Relaxed structures: TiCoSb

In TiCoSb, every Sb atom was replaced by P, As or Bi. Each began in the structure of TiCoSb, and the atoms and the lattice relaxed within its symmetry.

TiCoSb (F-43m), relaxed in SCAN (GPAW):
{"group": "F-43m", "cell": {"a": 5.818}, "sites": [["Co", "4c", 0.25, 0.25, 0.25], ["Sb", "4b", 0, 0, 0.5], ["Ti", "4a", 0, 0, 0]]}

TiCoP (F-43m), relaxed in LDA (GPAW):
{"group": "F-43m", "cell": {"a": 5.353}, "sites": [["Co", "4c", 0.25, 0.25, 0.25], ["P", "4b", 0, 0, 0.5], ["Ti", "4a", 0, 0, 0]]}

TiCoP (F-43m), relaxed in SCAN (GPAW):
{"group": "F-43m", "cell": {"a": 5.412}, "sites": [["Co", "4c", 0.25, 0.25, 0.25], ["P", "4b", 0, 0, 0.5], ["Ti", "4a", 0, 0, 0]]}

TiCoBi (F-43m), relaxed in SCAN (GPAW):
{"group": "F-43m", "cell": {"a": 5.946}, "sites": [["Bi", "4b", 0, 0, 0.5], ["Co", "4c", 0.25, 0.25, 0.25], ["Ti", "4a", 0, 0, 0]]}

TiCoBi (F-43m), held on the lattice of TiCoSb, spin-polarized, relaxed in PBEsol (VASP):
{"group": "F-43m", "cell": {"a": 5.817}, "sites": [["Bi", "4b", 0, 0, 0.5], ["Co", "4c", 0.25, 0.25, 0.25], ["Ti", "4a", 0, 0, 0]]}

TiCoBi (F-43m), held on the lattice of TiCoSb, spin-polarized, relaxed in LDA (GPAW):
{"group": "F-43m", "cell": {"a": 5.761}, "sites": [["Bi", "4b", 0, 0, 0.5], ["Co", "4c", 0.25, 0.25, 0.25], ["Ti", "4a", 0, 0, 0]]}

TiCoBi (F-43m), held on the lattice of TiCoSb, spin-polarized, relaxed in SCAN (GPAW):
{"group": "F-43m", "cell": {"a": 5.818}, "sites": [["Bi", "4b", 0, 0, 0.5], ["Co", "4c", 0.25, 0.25, 0.25], ["Ti", "4a", 0, 0, 0]]}
